Relaxed structures: AlGeO3

In AlGeO3, a fraction x of the Ge atoms was replaced by Si. Every composition used one cell of 10 atoms with 2 of these sites, and the atoms and the lattice relaxed.

AlGeO3 (P-31m), relaxed in PBEsol (VASP):
{"group": "P-31m", "cell": {"a": 4.838, "c": 5.783}, "sites": [["Al", "2c", "1/3", "2/3", 0], ["Ge", "2e", 0, 0, 0.2909], ["O", "6k", 0, 0.3458, 0.1806]]}

AlGeO3 (P-31m), relaxed in LDA (GPAW):
{"group": "P-31m", "cell": {"a": 4.813, "c": 5.745}, "sites": [["Al", "2c", "1/3", "2/3", 0], ["Ge", "2e", 0, 0, 0.2917], ["O", "6k", 0, 0.347, 0.1805]]}

AlGeO3 (P-31m), relaxed in rSCAN (GPAW):
{"group": "P-31m", "cell": {"a": 4.832, "c": 5.782}, "sites": [["Al", "2c", "1/3", "2/3", 0], ["Ge", "2e", 0, 0, 0.2917], ["O", "6k", 0, 0.3453, 0.18]]}

Al2SiGeO6 (P31m), relaxed in PBEsol (VASP):
{"group": "P31m", "cell": {"a": 4.786, "c": 5.689}, "sites": [["Al", "2b", "1/3", "2/3", 0], ["Ge", "1a", 0, 0, 0.693], ["O", "3c", 0, 0.33, 0.1891], ["O", "3c", 0, 0.6543, 0.8214], ["Si", "1a", 0, 0, 0.2755]]}

Al2SiGeO6 (P31m), relaxed in r2SCAN (VASP):
{"group": "P31m", "cell": {"a": 4.769, "c": 5.691}, "sites": [["Al", "2b", "1/3", "2/3", 0], ["Ge", "1a", 0, 0, 0.6923], ["O", "3c", 0, 0.3287, 0.1881], ["O", "3c", 0, 0.6548, 0.8224], ["Si", "1a", 0, 0, 0.2761]]}

Al2SiGeO6 (P31m), relaxed in LDA (GPAW):
{"group": "P31m", "cell": {"a": 4.76, "c": 5.659}, "sites": [["Al", "2b", "1/3", "2/3", 0.0001], ["Ge", "1a", 0, 0, 0.6922], ["O", "3c", 0, 0.3307, 0.1889], ["O", "3c", 0, 0.6534, 0.8217], ["Si", "1a", 0, 0, 0.2759]]}

Al2SiGeO6 (P31m), relaxed in rSCAN (GPAW):
{"group": "P31m", "cell": {"a": 4.778, "c": 5.694}, "sites": [["Al", "2b", "1/3", "2/3", 0.9998], ["Ge", "1a", 0, 0, 0.6927], ["O", "3c", 0, 0.3291, 0.1884], ["O", "3c", 0, 0.6547, 0.822], ["Si", "1a", 0, 0, 0.2765]]}

AlSiO3 (P-31m), relaxed in rSCAN (GPAW):
{"group": "P-31m", "cell": {"a": 4.722, "c": 5.591}, "sites": [["Al", "2c", "1/3", "2/3", 0], ["O", "6k", 0, 0.3306, 0.1871], ["Si", "2e", 0, 0, 0.2925]]}
